Relaxed structures: Mg4CuGa

In Mg4CuGa, every Ga atom was replaced by Al, Si or Zn. Each began in the structure of Mg4CuGa, and the atoms and the lattice relaxed within its symmetry.

Mg4CuGa (I422), relaxed in r2SCAN (our DFT code) (doubtful: the k-mesh, or the interpolation on it, may be too coarse):
{"group": "I422", "cell": {"a": 6.581, "c": 5.241}, "sites": [["Cu", "2a", 0, 0, 0], ["Ga", "2b", 0, 0, 0.5], ["Mg", "8j", 0.1649, 0.3351, 0.75]]}

Mg4CuGa (I422), relaxed in HSE12 (our DFT code) (doubtful: the k-mesh, or the interpolation on it, may be too coarse):
{"group": "I422", "cell": {"a": 6.751, "c": 5.081}, "sites": [["Cu", "2a", 0, 0, 0], ["Ga", "2b", 0, 0, 0.5], ["Mg", "8j", 0.1588, 0.3412, 0.75]]}

Mg4CuGa (I422), relaxed in HSE06 (our DFT code) (doubtful: the k-mesh, or the interpolation on it, may be too coarse):
{"group": "I422", "cell": {"a": 6.753, "c": 5.083}, "sites": [["Cu", "2a", 0, 0, 0], ["Ga", "2b", 0, 0, 0.5], ["Mg", "8j", 0.1588, 0.3412, 0.75]]}

Mg4CuAl (I422), relaxed in PBEsol (our DFT code) (doubtful: the k-mesh, or the interpolation on it, may be too coarse):
{"group": "I422", "cell": {"a": 6.782, "c": 5.013}, "sites": [["Al", "2b", 0, 0, 0.5], ["Cu", "2a", 0, 0, 0], ["Mg", "8j", 0.1571, 0.3429, 0.75]]}

Mg4CuAl (I422), relaxed in LDA (VASP) (doubtful: the k-mesh, or the interpolation on it, may be too coarse):
{"group": "I422", "cell": {"a": 6.705, "c": 4.958}, "sites": [["Al", "2b", 0, 0, 0.5], ["Cu", "2a", 0, 0, 0], ["Mg", "8j", 0.157, 0.343, 0.75]]}

Mg4CuAl (I422), relaxed in N12 (VASP) (doubtful: the k-mesh, or the interpolation on it, may be too coarse):
{"group": "I422", "cell": {"a": 6.754, "c": 5.023}, "sites": [["Al", "2b", 0, 0, 0.5], ["Cu", "2a", 0, 0, 0], ["Mg", "8j", 0.1575, 0.3425, 0.75]]}

Mg4CuAl (I422), relaxed in HSE12 (our DFT code) (doubtful: the k-mesh, or the interpolation on it, may be too coarse):
{"group": "I422", "cell": {"a": 6.811, "c": 5.091}, "sites": [["Al", "2b", 0, 0, 0.5], ["Cu", "2a", 0, 0, 0], ["Mg", "8j", 0.158, 0.342, 0.75]]}

Mg4CuSi (I422), relaxed in PBEsol (our DFT code) (doubtful: the k-mesh, or the interpolation on it, may be too coarse):
{"group": "I422", "cell": {"a": 6.617, "c": 5.002}, "sites": [["Cu", "2a", 0, 0, 0], ["Mg", "8j", 0.1595, 0.3405, 0.75], ["Si", "2b", 0, 0, 0.5]]}

Mg4CuSi (I422), relaxed in LDA (VASP) (doubtful: the k-mesh, or the interpolation on it, may be too coarse):
{"group": "I422", "cell": {"a": 6.543, "c": 4.953}, "sites": [["Cu", "2a", 0, 0, 0], ["Mg", "8j", 0.1594, 0.3406, 0.75], ["Si", "2b", 0, 0, 0.5]]}

Mg4CuSi (I422), relaxed in N12 (VASP) (doubtful: the k-mesh, or the interpolation on it, may be too coarse):
{"group": "I422", "cell": {"a": 6.532, "c": 4.977}, "sites": [["Cu", "2a", 0, 0, 0], ["Mg", "8j", 0.1613, 0.3387, 0.75], ["Si", "2b", 0, 0, 0.5]]}

Mg4CuSi (I422), relaxed in r2SCAN+D4 (our DFT code) (doubtful: the k-mesh, or the interpolation on it, may be too coarse):
{"group": "I422", "cell": {"a": 6.602, "c": 5.015}, "sites": [["Cu", "2a", 0, 0, 0], ["Mg", "8j", 0.1599, 0.3401, 0.75], ["Si", "2b", 0, 0, 0.5]]}

Mg4CuSi (I422), relaxed in HSE12 (our DFT code) (doubtful: the k-mesh, or the interpolation on it, may be too coarse):
{"group": "I422", "cell": {"a": 6.622, "c": 5.113}, "sites": [["Cu", "2a", 0, 0, 0], ["Mg", "8j", 0.1606, 0.3394, 0.75], ["Si", "2b", 0, 0, 0.5]]}

Mg4CuSi (I422), relaxed in HSE06 (our DFT code) (doubtful: the k-mesh, or the interpolation on it, may be too coarse):
{"group": "I422", "cell": {"a": 6.626, "c": 5.113}, "sites": [["Cu", "2a", 0, 0, 0], ["Mg", "8j", 0.1606, 0.3394, 0.75], ["Si", "2b", 0, 0, 0.5]]}

Mg4CuZn (I422), relaxed in LDA (VASP) (doubtful: the k-mesh, or the interpolation on it, may be too coarse):
{"group": "I422", "cell": {"a": 6.452, "c": 5.093}, "sites": [["Cu", "2a", 0, 0, 0], ["Mg", "8j", 0.1646, 0.3354, 0.75], ["Zn", "2b", 0, 0, 0.5]]}

Mg4CuZn (I422), relaxed in N12 (VASP) (doubtful: the k-mesh, or the interpolation on it, may be too coarse):
{"group": "I422", "cell": {"a": 6.514, "c": 5.162}, "sites": [["Cu", "2a", 0, 0, 0], ["Mg", "8j", 0.1648, 0.3352, 0.75], ["Zn", "2b", 0, 0, 0.5]]}

Mg4CuZn (I422), relaxed in r2SCAN+D4 (our DFT code) (doubtful: the k-mesh, or the interpolation on it, may be too coarse):
{"group": "I422", "cell": {"a": 6.529, "c": 5.17}, "sites": [["Cu", "2a", 0, 0, 0], ["Mg", "8j", 0.1645, 0.3355, 0.75], ["Zn", "2b", 0, 0, 0.5]]}

Mg4CuZn (I422), relaxed in HSE12 (our DFT code) (doubtful: the k-mesh, or the interpolation on it, may be too coarse):
{"group": "I422", "cell": {"a": 6.609, "c": 5.241}, "sites": [["Cu", "2a", 0, 0, 0], ["Mg", "8j", 0.1639, 0.3361, 0.75], ["Zn", "2b", 0, 0, 0.5]]}
